Relaxed structures: Ga3Al3P2As4

Shear strain was applied to Ga3Al3P2As4 between [1-100] and [0001]. The strain is the decrease of the right angle between them, in hundredths of a radian. Indices refer to the conventional cell of the ordered crystal (P3m1). Only the atoms relaxed in the strained cells.

Ga3Al3P2As4 (P3m1), +1.12% shear strain between [1-100] and [0001], relaxed in PBEsol (VASP):
{"group": "Cm", "cell": {"a": 6.838, "b": 3.948, "c": 19.496, "beta": 90.64}, "sites": [["Al", "2a", 0.1658, 0.5, 0.3386], ["Al", "2a", 0.1661, 0.5, 0.6689], ["Al", "2a", 0.4996, 0.5, 0.1683], ["As", "2a", 0.001, 0, 0.0418], ["As", "2a", 0.1672, 0.5, 0.5423], ["As", "2a", 0.1672, 0.5, 0.8721], ["As", "2a", 0.1673, 0.5, 0.2121], ["Ga", "2a", 0.1667, 0.5, 0.998], ["Ga", "2a", 0.4996, 0.5, 0.4981], ["Ga", "2a", 0.4996, 0.5, 0.8284], ["P", "2a", 0.0002, 0, 0.7068], ["P", "2a", 0.4999, 0.5, 0.3766]]}

Ga3Al3P2As4 (P3m1), +2.25% shear strain between [1-100] and [0001], relaxed in PBEsol (VASP):
{"group": "Cm", "cell": {"a": 6.838, "b": 3.948, "c": 19.497, "beta": 91.29}, "sites": [["Al", "2a", 0.165, 0.5, 0.3386], ["Al", "2a", 0.1656, 0.5, 0.6689], ["Al", "2a", 0.4992, 0.5, 0.1682], ["As", "2a", 0.002, 0, 0.0418], ["As", "2a", 0.1676, 0.5, 0.5423], ["As", "2a", 0.1677, 0.5, 0.8721], ["As", "2a", 0.1678, 0.5, 0.2121], ["Ga", "2a", 0.1667, 0.5, 0.998], ["Ga", "2a", 0.499, 0.5, 0.4981], ["Ga", "2a", 0.4992, 0.5, 0.8284], ["P", "2a", 0.0004, 0, 0.7068], ["P", "2a", 0.4998, 0.5, 0.3766]]}

Ga3Al3P2As4 (P3m1), +3.38% shear strain between [1-100] and [0001], relaxed in PBEsol (VASP):
{"group": "Cm", "cell": {"a": 6.839, "b": 3.948, "c": 19.499, "beta": 91.94}, "sites": [["Al", "2a", 0.1642, 0.5, 0.3386], ["Al", "2a", 0.1651, 0.5, 0.6689], ["Al", "2a", 0.4986, 0.5, 0.1682], ["As", "2a", 0.0031, 0, 0.0418], ["As", "2a", 0.1679, 0.5, 0.5423], ["As", "2a", 0.1681, 0.5, 0.2121], ["As", "2a", 0.1683, 0.5, 0.8722], ["Ga", "2a", 0.1668, 0.5, 0.998], ["Ga", "2a", 0.4984, 0.5, 0.4981], ["Ga", "2a", 0.4989, 0.5, 0.8284], ["P", "2a", 0.0008, 0, 0.7068], ["P", "2a", 0.4998, 0.5, 0.3766]]}
